Trigonal BaSr2Si3O9 from first principles

This crystal was modelled from BaSiO3 (R-3m) by replacing 66.7% of the Ba by Sr in an ordered pattern.

VASP relaxed the cell in HSE06, with PBE PAW potentials (O, Si, Sr_sv, Ba_sv_GW), a 520 eV cutoff, Gaussian smearing of 0.02 eV, 25% exact exchange screened at 0.2 1/Å, and energies, forces and stresses corrected to twice the k-points along each axis by r2SCAN's change. A copy was also relaxed with r2SCAN (VASP) and the machine-learned potential SevenNet-l3i5+D3(BJ).

Computing times, on virtual CPUs of a shared Intel Xeon server
Method | k-points | One run
HSE06 (VASP) | 3×3×3 | 6.9 min on 12 CPUs
r2SCAN (VASP) | 5×5×5 | 4.4 min on 1 CPU
TASK (VASP) | 5×5×5 | 4.1 min on 1 CPU
revTPSS (VASP) | 5×5×5 | 7.6 min on 1 CPU
r2SCANh (VASP) | 3×3×3 | 4.7 min on 12 CPUs
HSE06+BSE (VASP) | 4×4×4 | 12 min on 16 CPUs
SevenNet-l3i5+D3(BJ) | n/a | 1.2 s on 1 CPU
One run is the wall time to compute the 15-atom cell from scratch, at fixed geometry with those k-points, plus any analysis of its bands, orbitals and charges, which differs between methods. Semilocal runs correct the energies, forces and stresses of HSE06 (VASP) for a coarse k-mesh, and a single run's time leaves them out. The time of a method with +BSE in its name includes its semilocal bands and screening, but not the run whose gap it borrows.

The HSE06 k-mesh is coarse, which can put its gap about 0.05 eV off.

The crystal is trigonal (R3m). Its primitive cell in POSCAR format:
BaSr2Si3O9
1.0
2.6972 4.6716 0
-2.6972 4.6716 0
0 -3.1144 6.5816
O Si Sr Ba
9 3 2 1
Direct
0.4979 0.4979 0.9976
0.0019 0.4979 0.9976
0.4979 0.0019 0.9976
0.7039 0.2686 0.6764
0.2965 0.7329 0.3258
0.7039 0.7039 0.6764
0.2965 0.2965 0.3258
0.2686 0.7039 0.6764
0.7329 0.2965 0.3258
0.5001 0.5001 0.5003
0.3799 0.3799 0.1398
0.6199 0.6199 0.8597
0.9992 0.9992 0.9976
0.2144 0.2144 0.6432
0.7867 0.7867 0.36

Method | Band gap (eV) | Formation energy (eV/atom) | Volume per atom (Å³) | Bulk modulus (GPa)
HSE06 | 6.11 | −2.906 | 11.06 | n/a
r2SCAN | 5.01 | −3.059 | 11.12 | n/a
SevenNet-l3i5+D3(BJ) | n/a | −2.883 | 11.09 | 134

In HSE06 the gap is indirect; the conduction edge is mainly Si s and O s. Excitons were added by the Bethe-Salpeter equation (HSE06+BSE, in VASP), on PBEsol bands moved rigidly to the gap of HSE06. The equation's k-mesh and limited bands can put its refractive index 5% off, or 10% near the absorption edge. HSE06's gap is often 1 to 3 eV too narrow in a wide-gap crystal, and about 1 eV in a thin film, which puts the excitons too low by as much, and an index up to 15% too high. In HSE06+BSE, the mean refractive index at 589 nm is 1.94.

At 0 K, SevenNet-l3i5+D3(BJ) finds no imaginary vibration in a supercell of 60 atoms. Its HSE06 energy of mixing from BaSiO3 and SrSiO3 in the R-3m structure is +11 meV/atom.